Trigonal Ra2SrP2O8 from first principles

This crystal was built from Ba2SrP2O8 (R-3m) by replacing Ba by Ra.

The geometry is from PBEsol (VASP, 520 eV cutoff) under symmetry constraints. Single-point runs followed with the hybrid HSE06 (VASP). Values from the machine-learned potential PET-MAD-S 1.6 follow a separate relaxation.

Computing times, on virtual CPUs of a shared Intel Xeon server
Method | k-points | One run
PBEsol (VASP) | 5×5×5 | 4 min on 1 CPU
revTPSS (VASP) | 5×5×5 | 9.2 min on 2 CPUs
HSE06 (VASP) | 3×3×3 | 10 min on 4 CPUs
PET-MAD-S 1.6 | n/a | under 1 s on 1 CPU
One run is the wall time to compute the 13-atom cell from scratch, at fixed geometry with those k-points, plus any analysis of its bands, orbitals and charges, which differs between methods.

Spin-orbit coupling is left out of the properties listed below, though the crystal holds Ra. The formation energy's elemental references include orthorhombic P.

{"space_group": "R-3m (No. 166, hexagonal axes)", "abc_angstrom": [5.592, 5.592, 21.145], "angles": [90, 90, 120], "sites": [["O", "18h", 0.1814, 0.3629, 0.0935], ["O", "6c", 0, 0, 0.3292], ["P", "6c", 0, 0, 0.4018], ["Sr", "3a", 0, 0, 0], ["Ra", "6c", 0, 0, 0.2073]]}

Sr has 6 O at 2.64 Å; P has 4 O at 1.53 to 1.56 Å.

At 0 K, PET-MAD-S 1.6 finds it unstable, with imaginary vibration at the zone centre (down to 54i cm⁻¹).

Band gap (eV): PBEsol gives 5.17, HSE06 gives 7.07
Formation energy (eV/atom): PBEsol gives −2.940
Volume per atom (Å³): PBEsol gives 14.68, PET-MAD-S 1.6 gives 15.21
Bulk modulus (GPa): PET-MAD-S 1.6 gives 70
Harmonic-mean electron mass (m_e): PBEsol gives 0.373
Harmonic-mean hole mass (m_e): PBEsol gives 2.39

In PBEsol the gap is indirect; the valence edge is mainly O p; the conduction edge is mainly O s and Ra s.